Relaxed structures: MoN

The amount of Sc in MoN was varied, by putting it in place of one Mo atom in cells of 36, 16 and 8 atoms. In each cell the atoms and the lattice relaxed.

MoN (P-6m2), relaxed in HSE12s:
{"group": "P-6m2", "cell": {"a": 2.831, "c": 2.811}, "sites": [["Mo", "1e", "2/3", "1/3", 0], ["N", "1b", 0, 0, 0.5]]}

Sc substituting for Mo in MoN (P-6m2), 5.56% Sc, relaxed in r2SCAN:
{"group": "R3m", "cell": {"a": 8.609, "c": 17.013}, "sites": [["Mo", "3a", 0, 0, 0.1654], ["Mo", "3a", 0, 0, 0.3329], ["Mo", "3a", 0, 0, 0.5004], ["Mo", "3a", 0, 0, 0.6669], ["Mo", "3a", 0, 0, 0.8335], ["Mo", "18c", 0, 0.333, 0.1667], ["Mo", "18c", 0.0003, 0.3365, 0.0001], ["N", "9b", 0.1085, 0.5543, 0.7507], ["N", "9b", 0.1089, 0.5544, 0.581], ["N", "9b", 0.1106, 0.2212, 0.2492], ["N", "9b", 0.1107, 0.5553, 0.2512], ["N", "9b", 0.1107, 0.5554, 0.4156], ["N", "9b", 0.1107, 0.2215, 0.4191], ["Sc", "3a", 0, 0, 0.9994]]}

Sc substituting for Mo in MoN (P-6m2), 5.56% Sc, relaxed in PBEsol:
{"group": "R3m", "cell": {"a": 8.557, "c": 16.914}, "sites": [["Mo", "3a", 0, 0, 0.1671], ["Mo", "3a", 0, 0, 0.3336], ["Mo", "3a", 0, 0, 0.5002], ["Mo", "3a", 0, 0, 0.8321], ["Mo", "3a", 0, 0, 0.9996], ["Mo", "18c", 0.0001, 0.3331, 0.8334], ["Mo", "18c", 0.0006, 0.3364, 0.6667], ["N", "9b", 0.1084, 0.5542, 0.4173], ["N", "9b", 0.1088, 0.5544, 0.248], ["N", "9b", 0.1106, 0.5553, 0.9178], ["N", "9b", 0.1106, 0.5553, 0.0825], ["N", "9b", 0.1106, 0.2213, 0.9157], ["N", "9b", 0.1107, 0.2215, 0.0855], ["Sc", "3a", 0, 0, 0.6662]]}

Sc substituting for Mo in MoN (P-6m2), 5.56% Sc, relaxed in r2SCAN+SOC:
{"group": "R3m", "cell": {"a": 8.609, "c": 17.014}, "sites": [["Mo", "3a", 0, 0, 0.1671], ["Mo", "3a", 0, 0, 0.3335], ["Mo", "3a", 0, 0, 0.5002], ["Mo", "3a", 0, 0, 0.8321], ["Mo", "3a", 0, 0, 0.9996], ["Mo", "18c", 0, 0.333, 0.8334], ["Mo", "18c", 0.0003, 0.3366, 0.6668], ["N", "9b", 0.1085, 0.5542, 0.4174], ["N", "9b", 0.1089, 0.5544, 0.2477], ["N", "9b", 0.1106, 0.2212, 0.9158], ["N", "9b", 0.1107, 0.5553, 0.9179], ["N", "9b", 0.1107, 0.2215, 0.0857], ["N", "9b", 0.1108, 0.5554, 0.0823], ["Sc", "3a", 0, 0, 0.6661]]}

Sc substituting for Mo in MoN (P-6m2), 5.56% Sc, relaxed in HSE06:
{"group": "R3m", "cell": {"a": 8.547, "c": 16.885}, "sites": [["Mo", "3a", 0, 0, 0.1667], ["Mo", "3a", 0, 0, 0.3334], ["Mo", "3a", 0, 0, 0.5002], ["Mo", "3a", 0, 0, 0.8317], ["Mo", "3a", 0, 0, 0.9991], ["Mo", "18c", 0.0001, 0.3331, 0.8336], ["Mo", "18c", 0.0003, 0.3367, 0.6669], ["N", "9b", 0.1082, 0.5541, 0.4172], ["N", "9b", 0.1088, 0.5544, 0.2474], ["N", "9b", 0.1104, 0.2208, 0.9158], ["N", "9b", 0.1106, 0.5553, 0.9182], ["N", "9b", 0.1107, 0.2214, 0.0861], ["N", "9b", 0.1109, 0.5554, 0.0819], ["Sc", "3a", 0, 0, 0.6659]]}

Sc substituting for Mo in MoN (P-6m2), 5.56% Sc, relaxed in HSE12s:
{"group": "R3m", "cell": {"a": 8.524, "c": 16.829}, "sites": [["Mo", "3a", 0, 0, 0.1652], ["Mo", "3a", 0, 0, 0.3326], ["Mo", "3a", 0, 0, 0.5001], ["Mo", "3a", 0, 0, 0.6668], ["Mo", "3a", 0, 0, 0.8334], ["Mo", "18c", 0.0001, 0.3331, 0.1668], ["Mo", "18c", 0.0006, 0.3371, 0.0001], ["N", "9b", 0.1083, 0.5542, 0.7507], ["N", "9b", 0.1087, 0.5544, 0.5809], ["N", "9b", 0.1104, 0.2208, 0.2491], ["N", "9b", 0.1106, 0.5553, 0.2515], ["N", "9b", 0.1106, 0.2213, 0.4195], ["N", "9b", 0.1107, 0.5553, 0.4154], ["Sc", "3a", 0, 0, 0.9993]]}

Sc substituting for Mo in MoN (P-6m2), 12.5% Sc, relaxed in r2SCAN:
{"group": "P-6m2", "cell": {"a": 5.763, "c": 5.651}, "sites": [["Mo", "1d", "1/3", "2/3", 0.5], ["Mo", "3j", 0.3308, 0.1654, 0], ["Mo", "3k", 0.3324, 0.1662, 0.5], ["N", "2g", 0, 0, 0.2476], ["N", "6n", 0.5021, 0.0042, 0.2567], ["Sc", "1c", "1/3", "2/3", 0]]}

Sc substituting for Mo in MoN (P-6m2), 12.5% Sc, relaxed in PBEsol:
{"group": "P-6m2", "cell": {"a": 5.726, "c": 5.617}, "sites": [["Mo", "1c", "1/3", "2/3", 0], ["Mo", "3j", 0.3323, 0.1662, 0], ["Mo", "3k", 0.332, 0.166, 0.5], ["N", "2g", 0, 0, 0.2523], ["N", "6n", 0.502, 0.0039, 0.2441], ["Sc", "1d", "1/3", "2/3", 0.5]]}

Sc substituting for Mo in MoN (P-6m2), 12.5% Sc, relaxed in r2SCAN+SOC:
{"group": "P-6m2", "cell": {"a": 5.763, "c": 5.65}, "sites": [["Mo", "1d", "1/3", "2/3", 0.5], ["Mo", "3j", 0.3309, 0.1654, 0], ["Mo", "3k", 0.3324, 0.1662, 0.5], ["N", "2g", 0, 0, 0.2475], ["N", "6n", 0.5021, 0.0042, 0.2567], ["Sc", "1c", "1/3", "2/3", 0]]}

Sc substituting for Mo in MoN (P-6m2), 12.5% Sc, relaxed in HSE06:
{"group": "P-6m2", "cell": {"a": 5.725, "c": 5.607}, "sites": [["Mo", "1f", "2/3", "1/3", 0.5], ["Mo", "3j", 0.1684, 0.3368, 0], ["Mo", "3k", 0.1674, 0.3347, 0.5], ["N", "2h", "1/3", "2/3", 0.2473], ["N", "6n", 0.3284, 0.1642, 0.2574], ["Sc", "1e", "2/3", "1/3", 0]]}

Sc substituting for Mo in MoN (P-6m2), 12.5% Sc, relaxed in HSE12s:
{"group": "P-6m2", "cell": {"a": 5.709, "c": 5.59}, "sites": [["Mo", "1d", "1/3", "2/3", 0.5], ["Mo", "3j", 0.3294, 0.1647, 0], ["Mo", "3k", 0.3317, 0.1659, 0.5], ["N", "2g", 0, 0, 0.2475], ["N", "6n", 0.5026, 0.0052, 0.2579], ["Sc", "1c", "1/3", "2/3", 0]]}

Sc substituting for Mo in MoN (P-6m2), 25% Sc, relaxed in r2SCAN:
8
Lattice="-1.4541 -2.5186 -2.8135 1.4541 2.5186 -2.8135 4.3411 -2.5063 -2.8135" pbc="T T T"
Mo 1.446 -2.514 -5.627
N 2.905 -3.357 -4.276
N 1.418 -0.819 -4.22
N 4.36 -0.838 -4.164
Mo -1.424 -2.501 -2.814
Sc 1.441 -2.511 -2.814
Mo 0 -0.035 -2.814
N 1.418 -0.819 -1.407

Sc substituting for Mo in MoN (P-6m2), 25% Sc, relaxed in PBEsol:
8
Lattice="-1.4438 -2.5007 -2.7944 1.4438 2.5007 -2.7944 4.3157 -2.4917 -2.7944" pbc="T T T"
N 2.889 -3.335 -4.242
N 1.411 -0.814 -4.192
N 4.333 -0.835 -4.141
Mo -1.417 -2.488 -2.794
Sc 1.434 -2.495 -2.794
Mo 0.003 -0.03 -2.794
Mo 2.879 0.005 -2.794
N 1.411 -0.814 -1.397

Sc substituting for Mo in MoN (P-6m2), 25% Sc, relaxed in r2SCAN+SOC:
8
Lattice="-1.4542 -2.5187 -2.8136 1.4542 2.5187 -2.8136 4.3408 -2.5062 -2.8136" pbc="T T T"
Mo 1.445 -2.514 -5.627
N 2.905 -3.356 -4.276
N 1.418 -0.819 -4.22
N 4.359 -0.838 -4.165
Mo -1.424 -2.501 -2.814
Sc 1.441 -2.511 -2.814
Mo -0.001 -0.035 -2.814
N 1.418 -0.819 -1.407

Sc substituting for Mo in MoN (P-6m2), 25% Sc, relaxed in HSE06:
8
Lattice="-1.4444 -2.5018 -2.7951 1.4444 2.5018 -2.7951 4.313 -2.4901 -2.7951" pbc="T T T"
Mo 1.44 -2.499 -5.59
N 2.889 -3.336 -4.251
N 1.406 -0.812 -4.193
N 4.334 -0.834 -4.134
Mo -1.415 -2.483 -2.795
Sc 1.43 -2.494 -2.795
Mo -0.002 -0.034 -2.795
N 1.406 -0.812 -1.398

Sc substituting for Mo in MoN (P-6m2), 25% Sc, relaxed in HSE12s:
8
Lattice="-1.4406 -2.4952 -2.7878 1.4406 2.4952 -2.7878 4.3013 -2.4833 -2.7878" pbc="T T T"
Mo 1.437 -2.493 -5.576
N 2.882 -3.327 -4.242
N 1.401 -0.809 -4.182
N 4.323 -0.832 -4.121
Mo -1.412 -2.476 -2.788
Sc 1.426 -2.487 -2.788
Mo -0.002 -0.035 -2.788
N 1.401 -0.809 -1.394
